Relaxed structures: KAuTe

In KAuTe, one Te atom in 8 was replaced by Cl, As or Sb. All runs used one cell of 24 atoms, in which the atoms and the lattice relaxed.

KAuTe (P63/mmc), relaxed in r2SCAN (our DFT code):
{"group": "P6_3/mmc", "cell": {"a": 4.714, "c": 9.789}, "sites": [["Au", "2c", "1/3", "2/3", 0.25], ["K", "2a", 0, 0, 0], ["Te", "2d", "1/3", "2/3", 0.75]]}

KAuTe (P63/mmc), relaxed in LDA (our DFT code):
{"group": "P6_3/mmc", "cell": {"a": 4.621, "c": 9.394}, "sites": [["Au", "2d", "1/3", "2/3", 0.75], ["K", "2a", 0, 0, 0], ["Te", "2c", "1/3", "2/3", 0.25]]}

KAuTe (P63/mmc), relaxed in r2SCAN+D4 (our DFT code):
{"group": "P6_3/mmc", "cell": {"a": 4.704, "c": 9.624}, "sites": [["Au", "2d", "1/3", "2/3", 0.75], ["K", "2a", 0, 0, 0], ["Te", "2c", "1/3", "2/3", 0.25]]}

KAuTe (P63/mmc), relaxed in OFR2 (VASP):
{"group": "P6_3/mmc", "cell": {"a": 4.678, "c": 9.606}, "sites": [["Au", "2d", "1/3", "2/3", 0.75], ["K", "2a", 0, 0, 0], ["Te", "2c", "1/3", "2/3", 0.25]]}

KAuTe (P63/mmc), relaxed in PBEsol0 (our DFT code):
{"group": "P6_3/mmc", "cell": {"a": 4.639, "c": 9.719}, "sites": [["Au", "2d", "1/3", "2/3", 0.75], ["K", "2a", 0, 0, 0], ["Te", "2c", "1/3", "2/3", 0.25]]}

Cl substituting for Te in KAuTe (P63/mmc), 1 in 8, relaxed in r2SCAN (our DFT code):
{"group": "P-6m2", "cell": {"a": 9.573, "c": 9.516}, "sites": [["Au", "1a", 0, 0, 0], ["Au", "1f", "2/3", "1/3", 0.5], ["Au", "3j", 0.5017, 0.0033, 0], ["Au", "3k", 0.1931, 0.3862, 0.5], ["Cl", "1b", 0, 0, 0.5], ["K", "2h", "1/3", "2/3", 0.2369], ["K", "6n", 0.3169, 0.1585, 0.2555], ["Te", "1e", "2/3", "1/3", 0], ["Te", "3j", 0.1666, 0.3331, 0], ["Te", "3k", 0.506, 0.0119, 0.5]]}

Cl substituting for Te in KAuTe (P63/mmc), 1 in 8, relaxed in PBEsol (Quantum ESPRESSO):
{"group": "P-6m2", "cell": {"a": 9.464, "c": 9.443}, "sites": [["Au", "1a", 0, 0, 0], ["Au", "1f", "2/3", "1/3", 0.5], ["Au", "3j", 0.501, 0.0021, 0], ["Au", "3k", 0.1849, 0.3697, 0.5], ["Cl", "1b", 0, 0, 0.5], ["K", "2h", "1/3", "2/3", 0.2417], ["K", "6n", 0.3207, 0.1603, 0.2536], ["Te", "1e", "2/3", "1/3", 0], ["Te", "3j", 0.1667, 0.3334, 0], ["Te", "3k", 0.5049, 0.0097, 0.5]]}

Cl substituting for Te in KAuTe (P63/mmc), 1 in 8, relaxed in LDA (our DFT code):
{"group": "P-6m2", "cell": {"a": 9.326, "c": 9.134}, "sites": [["Au", "1a", 0, 0, 0], ["Au", "1f", "2/3", "1/3", 0.5], ["Au", "3j", 0.5011, 0.0022, 0], ["Au", "3k", 0.1835, 0.3671, 0.5], ["Cl", "1b", 0, 0, 0.5], ["K", "2h", "1/3", "2/3", 0.2427], ["K", "6n", 0.3194, 0.1597, 0.2544], ["Te", "1e", "2/3", "1/3", 0], ["Te", "3j", 0.1668, 0.3335, 0], ["Te", "3k", 0.5046, 0.0092, 0.5]]}

Cl substituting for Te in KAuTe (P63/mmc), 1 in 8, relaxed in r2SCAN+D4 (our DFT code):
{"group": "P-6m2", "cell": {"a": 9.544, "c": 9.353}, "sites": [["Au", "1a", 0, 0, 0], ["Au", "1f", "2/3", "1/3", 0.5], ["Au", "3j", 0.5017, 0.0033, 0], ["Au", "3k", 0.1915, 0.3829, 0.5], ["Cl", "1b", 0, 0, 0.5], ["K", "2h", "1/3", "2/3", 0.2379], ["K", "6n", 0.3167, 0.1583, 0.2558], ["Te", "1e", "2/3", "1/3", 0], ["Te", "3j", 0.1666, 0.3332, 0], ["Te", "3k", 0.5058, 0.0116, 0.5]]}

Cl substituting for Te in KAuTe (P63/mmc), 1 in 8, relaxed in OFR2 (VASP):
{"group": "P-6m2", "cell": {"a": 9.474, "c": 9.342}, "sites": [["Au", "1a", 0, 0, 0], ["Au", "1f", "2/3", "1/3", 0.5], ["Au", "3j", 0.5014, 0.0028, 0], ["Au", "3k", 0.1888, 0.3777, 0.5], ["Cl", "1b", 0, 0, 0.5], ["K", "2h", "1/3", "2/3", 0.2392], ["K", "6n", 0.3185, 0.1593, 0.2548], ["Te", "1e", "2/3", "1/3", 0], ["Te", "3j", 0.1666, 0.3333, 0], ["Te", "3k", 0.5054, 0.0109, 0.5]]}

Cl substituting for Te in KAuTe (P63/mmc), 1 in 8, relaxed in HSE06 (our DFT code):
{"group": "P-6m2", "cell": {"a": 9.562, "c": 9.778}, "sites": [["Au", "1a", 0, 0, 0], ["Au", "1f", "2/3", "1/3", 0.5], ["Au", "3j", 0.5015, 0.003, 0], ["Au", "3k", 0.1903, 0.3807, 0.5], ["Cl", "1b", 0, 0, 0.5], ["K", "2h", "1/3", "2/3", 0.2386], ["K", "6n", 0.3193, 0.1597, 0.2561], ["Te", "1e", "2/3", "1/3", 0], ["Te", "3j", 0.1665, 0.3331, 0], ["Te", "3k", 0.5054, 0.0107, 0.5]]}

As substituting for Te in KAuTe (P63/mmc), 1 in 8, spin-polarized, relaxed in r2SCAN (our DFT code):
{"group": "P-6m2", "cell": {"a": 9.302, "c": 9.92}, "sites": [["As", "1b", 0, 0, 0.5], ["Au", "1a", 0, 0, 0], ["Au", "1f", "2/3", "1/3", 0.5], ["Au", "3j", 0.5002, 0.0005, 0], ["Au", "3k", 0.1539, 0.3077, 0.5], ["K", "2h", "1/3", "2/3", 0.2544], ["K", "6n", 0.3265, 0.1632, 0.2565], ["Te", "1e", "2/3", "1/3", 0], ["Te", "3j", 0.1669, 0.3338, 0], ["Te", "3k", 0.0042, 0.5021, 0.5]]}

As substituting for Te in KAuTe (P63/mmc), 1 in 8, spin-polarized, relaxed in PBEsol (Quantum ESPRESSO):
{"group": "P-6m2", "cell": {"a": 9.246, "c": 9.836}, "sites": [["As", "1b", 0, 0, 0.5], ["Au", "1a", 0, 0, 0], ["Au", "1f", "2/3", "1/3", 0.5], ["Au", "3j", 0.5002, 0.0004, 0], ["Au", "3k", 0.1547, 0.3093, 0.5], ["K", "2h", "1/3", "2/3", 0.2529], ["K", "6n", 0.3267, 0.1633, 0.2549], ["Te", "1e", "2/3", "1/3", 0], ["Te", "3j", 0.1669, 0.3337, 0], ["Te", "3k", 0.0044, 0.5022, 0.5]]}

As substituting for Te in KAuTe (P63/mmc), 1 in 8, spin-polarized, relaxed in LDA (our DFT code):
{"group": "P-6m2", "cell": {"a": 9.123, "c": 9.547}, "sites": [["As", "1b", 0, 0, 0.5], ["Au", "1a", 0, 0, 0], ["Au", "1f", "2/3", "1/3", 0.5], ["Au", "3j", 0.5002, 0.0004, 0], ["Au", "3k", 0.1553, 0.3105, 0.5], ["K", "2h", "1/3", "2/3", 0.2533], ["K", "6n", 0.3266, 0.1633, 0.2552], ["Te", "1e", "2/3", "1/3", 0], ["Te", "3j", 0.1669, 0.3338, 0], ["Te", "3k", 0.0042, 0.5021, 0.5]]}

As substituting for Te in KAuTe (P63/mmc), 1 in 8, spin-polarized, relaxed in r2SCAN+D4 (our DFT code):
{"group": "P-6m2", "cell": {"a": 9.282, "c": 9.76}, "sites": [["As", "1b", 0, 0, 0.5], ["Au", "1a", 0, 0, 0], ["Au", "1f", "2/3", "1/3", 0.5], ["Au", "3j", 0.5002, 0.0005, 0], ["Au", "3k", 0.1541, 0.3081, 0.5], ["K", "2h", "1/3", "2/3", 0.2545], ["K", "6n", 0.3267, 0.1633, 0.2563], ["Te", "1e", "2/3", "1/3", 0], ["Te", "3j", 0.1669, 0.3338, 0], ["Te", "3k", 0.0043, 0.5021, 0.5]]}

Sb substituting for Te in KAuTe (P63/mmc), 1 in 8, spin-polarized, relaxed in r2SCAN (our DFT code):
{"group": "P-6m2", "cell": {"a": 9.372, "c": 9.949}, "sites": [["Au", "1a", 0, 0, 0], ["Au", "1f", "2/3", "1/3", 0.5], ["Au", "3j", 0, 0.5, 0], ["Au", "3k", 0.162, 0.3241, 0.5], ["K", "2h", "1/3", "2/3", 0.2523], ["K", "6n", 0.3311, 0.1655, 0.2517], ["Sb", "1b", 0, 0, 0.5], ["Te", "1e", "2/3", "1/3", 0], ["Te", "3j", 0.1669, 0.3337, 0], ["Te", "3k", 0.0016, 0.5008, 0.5]]}

Sb substituting for Te in KAuTe (P63/mmc), 1 in 8, spin-polarized, relaxed in PBEsol (Quantum ESPRESSO):
{"group": "P-6m2", "cell": {"a": 9.31, "c": 9.853}, "sites": [["Au", "1a", 0, 0, 0], ["Au", "1f", "2/3", "1/3", 0.5], ["Au", "3j", 0.5, 0, 0], ["Au", "3k", 0.1623, 0.3246, 0.5], ["K", "2h", "1/3", "2/3", 0.2523], ["K", "6n", 0.3309, 0.1655, 0.2517], ["Sb", "1b", 0, 0, 0.5], ["Te", "1e", "2/3", "1/3", 0], ["Te", "3j", 0.1668, 0.3337, 0], ["Te", "3k", 0.0017, 0.5009, 0.5]]}

Sb substituting for Te in KAuTe (P63/mmc), 1 in 8, spin-polarized, relaxed in LDA (our DFT code):
{"group": "P-6m2", "cell": {"a": 9.189, "c": 9.565}, "sites": [["Au", "1a", 0, 0, 0], ["Au", "1f", "2/3", "1/3", 0.5], ["Au", "3j", 0, 0.5, 0], ["Au", "3k", 0.1631, 0.3262, 0.5], ["K", "2h", "1/3", "2/3", 0.2521], ["K", "6n", 0.3312, 0.1656, 0.2514], ["Sb", "1b", 0, 0, 0.5], ["Te", "1e", "2/3", "1/3", 0], ["Te", "3j", 0.1668, 0.3337, 0], ["Te", "3k", 0.0015, 0.5007, 0.5]]}

Sb substituting for Te in KAuTe (P63/mmc), 1 in 8, spin-polarized, relaxed in r2SCAN+D4 (our DFT code):
{"group": "P-6m2", "cell": {"a": 9.351, "c": 9.785}, "sites": [["Au", "1a", 0, 0, 0], ["Au", "1f", "2/3", "1/3", 0.5], ["Au", "3j", 0, 0.5, 0], ["Au", "3k", 0.1621, 0.3243, 0.5], ["K", "2h", "1/3", "2/3", 0.2525], ["K", "6n", 0.3312, 0.1656, 0.2518], ["Sb", "1b", 0, 0, 0.5], ["Te", "1e", "2/3", "1/3", 0], ["Te", "3j", 0.1669, 0.3337, 0], ["Te", "3k", 0.0017, 0.5008, 0.5]]}
